Relaxed structures: CoNiCu2

The amount of Pd in CoNiCu2 was varied, by putting it in place of one Co atom in cells of 36 and 16 atoms. In each cell the atoms and the lattice relaxed.

CoNiCu2 (P3m1), spin-polarized, relaxed in HSE06 (doubtful):
{"group": "P3m1", "cell": {"a": 2.569, "c": 8.373}, "sites": [["Co", "1a", 0, 0, 0.5027], ["Cu", "1a", 0, 0, 0.9988], ["Cu", "1b", "1/3", "2/3", 0.2503], ["Ni", "1c", "2/3", "1/3", 0.7483]]}

Pd substituting for Co in CoNiCu2 (P3m1), 11.1% Pd, spin-polarized, relaxed in PBEsol:
{"group": "R3m", "cell": {"a": 7.463, "c": 24.611}, "sites": [["Co", "3a", 0, 0, 0.503], ["Co", "3a", 0, 0, 0.8356], ["Co", "18c", 0.0001, 0.3409, 0.169], ["Cu", "3a", 0, 0, 0.3325], ["Cu", "3a", 0, 0, 0.6659], ["Cu", "3a", 0, 0, 0.9983], ["Cu", "9b", 0.2203, 0.4406, 0.7487], ["Cu", "9b", 0.222, 0.111, 0.7504], ["Cu", "9b", 0.2222, 0.1111, 0.4177], ["Cu", "18c", 0.0005, 0.3337, 0.999], ["Ni", "9b", 0.1079, 0.5539, 0.9162], ["Ni", "9b", 0.1106, 0.5553, 0.5816], ["Ni", "9b", 0.1111, 0.2221, 0.5823], ["Pd", "3a", 0, 0, 0.166]]}

Pd substituting for Co in CoNiCu2 (P3m1), 11.1% Pd, spin-polarized, relaxed in r2SCAN:
{"group": "R3m", "cell": {"a": 7.489, "c": 24.895}, "sites": [["Co", "3a", 0, 0, 0.1648], ["Co", "3a", 0, 0, 0.4975], ["Co", "18c", 0.0068, 0.3337, 0.1645], ["Cu", "3a", 0, 0, 0.0014], ["Cu", "3a", 0, 0, 0.3339], ["Cu", "3a", 0, 0, 0.6675], ["Cu", "9b", 0.1075, 0.5538, 0.5851], ["Cu", "9b", 0.111, 0.222, 0.2499], ["Cu", "9b", 0.1111, 0.5555, 0.2495], ["Cu", "18c", 0.0006, 0.3338, 0.3342], ["Ni", "9b", 0.2205, 0.4409, 0.4168], ["Ni", "9b", 0.2219, 0.4439, 0.0838], ["Ni", "9b", 0.222, 0.4441, 0.751], ["Pd", "3a", 0, 0, 0.8344]]}

Pd substituting for Co in CoNiCu2 (P3m1), 25% Pd, spin-polarized, relaxed in PBEsol:
{"group": "P3m1", "cell": {"a": 5.001, "c": 8.241}, "sites": [["Co", "3d", 0.0006, 0.5003, 0.5097], ["Cu", "1a", 0, 0, 0.9953], ["Cu", "1c", "2/3", "1/3", 0.2552], ["Cu", "3d", 0.169, 0.3381, 0.246], ["Cu", "3d", 0.5004, 0.0008, 0.9968], ["Ni", "1b", "1/3", "2/3", 0.7472], ["Ni", "3d", 0.3372, 0.1686, 0.7494], ["Pd", "1a", 0, 0, 0.4964]]}

Pd substituting for Co in CoNiCu2 (P3m1), 25% Pd, spin-polarized, relaxed in r2SCAN:
{"group": "P3m1", "cell": {"a": 5.028, "c": 8.318}, "sites": [["Co", "3d", 0.0003, 0.5001, 0.5085], ["Cu", "1a", 0, 0, 0.9955], ["Cu", "1c", "2/3", "1/3", 0.2532], ["Cu", "3d", 0.1686, 0.3372, 0.2448], ["Cu", "3d", 0.5005, 0.0009, 0.9971], ["Ni", "1b", "1/3", "2/3", 0.7483], ["Ni", "3d", 0.3377, 0.1688, 0.7514], ["Pd", "1a", 0, 0, 0.498]]}

Pd substituting for Co in CoNiCu2 (P3m1), 25% Pd, spin-polarized, relaxed in HSE06 (doubtful):
{"group": "P3m1", "cell": {"a": 5.159, "c": 8.517}, "sites": [["Co", "3d", 0.5015, 0.0029, 0.504], ["Cu", "1a", 0, 0, 0.0011], ["Cu", "1c", "2/3", "1/3", 0.2513], ["Cu", "3d", 0.169, 0.338, 0.2448], ["Cu", "3d", 0.5003, 0.0005, 0.9987], ["Ni", "1b", "1/3", "2/3", 0.745], ["Ni", "3d", 0.3394, 0.1697, 0.7542], ["Pd", "1a", 0, 0, 0.4972]]}
